Relaxed structures: LiFePO4

Biaxial strain was applied to LiFePO4 in the (001) plane. Positive strain is tensile. The atoms and the rest of the lattice relaxed, so that the only stress is the imposed one.

LiFePO4 (Pnma), -0.5% biaxial strain in the (001) plane, spin-polarized, relaxed in PBEsol (VASP):
{"group": "Pnma", "cell": {"a": 10.179, "b": 5.935, "c": 4.695}, "sites": [["Fe", "4c", 0.2202, 0.75, 0.4785], ["Li", "4a", 0, 0, 0], ["O", "4c", 0.0453, 0.75, 0.7084], ["O", "4c", 0.0943, 0.25, 0.7487], ["O", "8d", 0.1676, 0.043, 0.2882], ["P", "4c", 0.0946, 0.25, 0.4224]]}

LiFePO4 (Pnma), +0.5% biaxial strain in the (001) plane, spin-polarized, relaxed in PBEsol (VASP):
{"group": "Pnma", "cell": {"a": 10.281, "b": 5.994, "c": 4.665}, "sites": [["Fe", "4c", 0.2188, 0.75, 0.4794], ["Li", "4a", 0, 0, 0], ["O", "4c", 0.0434, 0.75, 0.7054], ["O", "4c", 0.0957, 0.25, 0.7529], ["O", "8d", 0.1679, 0.0444, 0.2902], ["P", "4c", 0.0957, 0.25, 0.4242]]}

LiFePO4 (Pnma), +1% biaxial strain in the (001) plane, spin-polarized, relaxed in PBEsol (VASP):
{"group": "Pnma", "cell": {"a": 10.332, "b": 6.024, "c": 4.651}, "sites": [["Fe", "4c", 0.2181, 0.75, 0.4798], ["Li", "4a", 0, 0, 0], ["O", "4c", 0.0425, 0.75, 0.7038], ["O", "4c", 0.0964, 0.25, 0.7549], ["O", "8d", 0.168, 0.045, 0.2911], ["P", "4c", 0.0962, 0.25, 0.4251]]}

LiFePO4 (Pnma), +1% biaxial strain in the (001) plane, other dimensions held, spin-polarized, relaxed in PBEsol (VASP):
{"group": "Pnma", "cell": {"a": 10.332, "b": 6.024, "c": 4.68}, "sites": [["Fe", "4c", 0.2183, 0.75, 0.4806], ["Li", "4a", 0, 0, 0], ["O", "4c", 0.0423, 0.75, 0.7031], ["O", "4c", 0.0967, 0.25, 0.7534], ["O", "8d", 0.1683, 0.0451, 0.292], ["P", "4c", 0.0964, 0.25, 0.4255]]}
